Relaxed structures: K3BiAs6Se12

A uniaxial stress strained K3BiAs6Se12 along [1-100]. Positive strain is tensile. The atoms and the rest of the lattice relaxed, so that the only stress is the imposed one.

K3BiAs6Se12 (P-3), relaxed in r2SCAN (VASP):
{"group": "P-3", "cell": {"a": 9.842, "c": 7.874}, "sites": [["As", "6g", 0.158, 0.4541, 0.6309], ["Bi", "1b", 0, 0, 0.5], ["K", "1a", 0, 0, 0], ["K", "2d", "1/3", "2/3", 0.1642], ["Se", "6g", 0.0574, 0.7856, 0.283], ["Se", "6g", 0.0953, 0.6256, 0.7988]]}

K3BiAs6Se12 (P-3), relaxed in PBEsol (GPAW):
{"group": "P-3", "cell": {"a": 9.669, "c": 7.557}, "sites": [["As", "6g", 0.1566, 0.4537, 0.6112], ["Bi", "1b", 0, 0, 0.5], ["K", "1a", 0, 0, 0], ["K", "2d", "1/3", "2/3", 0.1442], ["Se", "6g", 0.0699, 0.7863, 0.2895], ["Se", "6g", 0.0909, 0.6297, 0.791]]}

K3BiAs6Se12 (P-3), -1% uniaxial strain along [1-100], relaxed in r2SCAN (VASP):
{"group": "P-1", "cell": {"a": 7.909, "b": 9.774, "c": 9.774, "alpha": 119.4, "beta": 90.01, "gamma": 90.02}, "sites": [["As", "2i", 0.3664, 0.843, 0.2971], ["As", "2i", 0.3679, 0.4551, 0.1582], ["As", "2i", 0.3681, 0.7038, 0.5472], ["Bi", "1d", 0.5, 0, 0], ["K", "1a", 0, 0, 0], ["K", "2i", 0.1641, 0.3332, 0.6662], ["Se", "2i", 0.1985, 0.6278, 0.0964], ["Se", "2i", 0.1996, 0.9051, 0.5316], ["Se", "2i", 0.2015, 0.4693, 0.3761], ["Se", "2i", 0.2829, 0.0603, 0.2724], ["Se", "2i", 0.283, 0.2158, 0.9426], ["Se", "2i", 0.2832, 0.7273, 0.7881]]}

K3BiAs6Se12 (P-3), -1% uniaxial strain along [1-100], relaxed in PBEsol (GPAW):
{"group": "P-1", "cell": {"a": 7.576, "b": 9.603, "c": 9.603, "alpha": 60.62, "beta": 89.95, "gamma": 89.95}, "sites": [["As", "2i", 0.3852, 0.7022, 0.8438], ["As", "2i", 0.3877, 0.8442, 0.4549], ["As", "2i", 0.3891, 0.4527, 0.7032], ["Bi", "1d", 0.5, 0, 0], ["K", "1a", 0, 0, 0], ["K", "2i", 0.1449, 0.3347, 0.3331], ["Se", "2i", 0.2046, 0.9081, 0.6325], ["Se", "2i", 0.2073, 0.46, 0.9095], ["Se", "2i", 0.2107, 0.6286, 0.461], ["Se", "2i", 0.2895, 0.7158, 0.0728], ["Se", "2i", 0.2896, 0.0704, 0.2153], ["Se", "2i", 0.2905, 0.2117, 0.7153]]}

K3BiAs6Se12 (P-3), +1% uniaxial strain along [1-100], relaxed in r2SCAN (VASP):
{"group": "P-1", "cell": {"a": 7.855, "b": 9.828, "c": 9.913, "alpha": 60.28, "beta": 89.96, "gamma": 89.97}, "sites": [["As", "2i", 0.3696, 0.5447, 0.1596], ["As", "2i", 0.3697, 0.1577, 0.2954], ["As", "2i", 0.3709, 0.295, 0.546], ["Bi", "1d", 0.5, 0, 0], ["K", "1a", 0, 0, 0], ["K", "2i", 0.1639, 0.6671, 0.6662], ["Se", "2i", 0.2009, 0.3733, 0.0974], ["Se", "2i", 0.2024, 0.5287, 0.3757], ["Se", "2i", 0.2032, 0.0943, 0.5289], ["Se", "2i", 0.2826, 0.9429, 0.27], ["Se", "2i", 0.2827, 0.2707, 0.7836], ["Se", "2i", 0.2827, 0.7832, 0.9462]]}

K3BiAs6Se12 (P-3), +1% uniaxial strain along [1-100], relaxed in PBEsol (GPAW):
{"group": "P-1", "cell": {"a": 7.534, "b": 9.647, "c": 9.735, "alpha": 119.69, "beta": 90.04, "gamma": 90.01}, "sites": [["As", "2i", 0.3887, 0.4548, 0.1575], ["As", "2i", 0.3897, 0.8429, 0.2955], ["As", "2i", 0.3919, 0.7037, 0.5466], ["Bi", "1d", 0.5, 0, 0], ["K", "1a", 0, 0, 0], ["K", "2i", 0.1441, 0.3322, 0.6656], ["Se", "2i", 0.2075, 0.6308, 0.0925], ["Se", "2i", 0.2105, 0.4624, 0.3711], ["Se", "2i", 0.2126, 0.9099, 0.5369], ["Se", "2i", 0.2886, 0.2159, 0.9333], ["Se", "2i", 0.2893, 0.0694, 0.2816], ["Se", "2i", 0.2893, 0.7171, 0.7841]]}

K3BiAs6Se12 (P-3), +2% uniaxial strain along [1-100], relaxed in r2SCAN (VASP):
{"group": "P-1", "cell": {"a": 7.83, "b": 9.816, "c": 9.982, "alpha": 60.58, "beta": 89.92, "gamma": 89.94}, "sites": [["As", "2i", 0.3707, 0.1574, 0.2949], ["As", "2i", 0.3708, 0.5435, 0.1613], ["As", "2i", 0.373, 0.2938, 0.5462], ["Bi", "1d", 0.5, 0, 0], ["K", "1a", 0, 0, 0], ["K", "2i", 0.1633, 0.6673, 0.6658], ["Se", "2i", 0.2011, 0.3721, 0.0996], ["Se", "2i", 0.2043, 0.5274, 0.377], ["Se", "2i", 0.2052, 0.0935, 0.5275], ["Se", "2i", 0.2823, 0.9434, 0.2683], ["Se", "2i", 0.2824, 0.2696, 0.7817], ["Se", "2i", 0.2826, 0.7806, 0.9499]]}

K3BiAs6Se12 (P-3), +2% uniaxial strain along [1-100], relaxed in PBEsol (GPAW):
{"group": "P-1", "cell": {"a": 7.512, "b": 9.628, "c": 9.801, "alpha": 119.37, "beta": 90.08, "gamma": 90.02}, "sites": [["As", "2i", 0.3889, 0.4558, 0.1586], ["As", "2i", 0.3906, 0.8425, 0.2943], ["As", "2i", 0.3947, 0.7046, 0.5471], ["Bi", "1d", 0.5, 0, 0], ["K", "1a", 0, 0, 0], ["K", "2i", 0.1439, 0.3314, 0.6646], ["Se", "2i", 0.2062, 0.6319, 0.0942], ["Se", "2i", 0.2122, 0.4636, 0.372], ["Se", "2i", 0.2158, 0.9107, 0.5351], ["Se", "2i", 0.2879, 0.2183, 0.9365], ["Se", "2i", 0.289, 0.718, 0.7821], ["Se", "2i", 0.2892, 0.0689, 0.2797]]}

K3BiAs6Se12 (P-3), +2% uniaxial strain along [1-100], other dimensions held, relaxed in r2SCAN (VASP):
{"group": "P-1", "cell": {"a": 7.88, "b": 9.843, "c": 9.991, "alpha": 119.51, "beta": 90.0, "gamma": 90.0}, "sites": [["As", "2i", 0.3709, 0.7053, 0.1613], ["As", "2i", 0.371, 0.4523, 0.2942], ["As", "2i", 0.3732, 0.8396, 0.5463], ["Bi", "1d", 0.5, 0, 0], ["K", "1a", 0, 0, 0], ["K", "2i", 0.1615, 0.333, 0.666], ["Se", "2i", 0.2025, 0.4724, 0.0992], ["Se", "2i", 0.2057, 0.904, 0.3774], ["Se", "2i", 0.2067, 0.6204, 0.5267], ["Se", "2i", 0.2827, 0.7316, 0.9505], ["Se", "2i", 0.2829, 0.2121, 0.2672], ["Se", "2i", 0.2829, 0.0502, 0.7818]]}

K3BiAs6Se12 (P-3), +2% uniaxial strain along [1-100], other dimensions held, relaxed in PBEsol (GPAW):
{"group": "P-1", "cell": {"a": 7.554, "b": 9.669, "c": 9.815, "alpha": 119.51, "beta": 90.0, "gamma": 90.0}, "sites": [["As", "2i", 0.3908, 0.7037, 0.1588], ["As", "2i", 0.3926, 0.4516, 0.294], ["As", "2i", 0.396, 0.8421, 0.5473], ["Bi", "1d", 0.5, 0, 0], ["K", "1a", 0, 0, 0], ["K", "2i", 0.1402, 0.3333, 0.6652], ["Se", "2i", 0.2103, 0.4635, 0.0942], ["Se", "2i", 0.2152, 0.9083, 0.373], ["Se", "2i", 0.2184, 0.6244, 0.5347], ["Se", "2i", 0.2885, 0.7197, 0.9378], ["Se", "2i", 0.2896, 0.212, 0.279], ["Se", "2i", 0.2897, 0.0629, 0.7822]]}
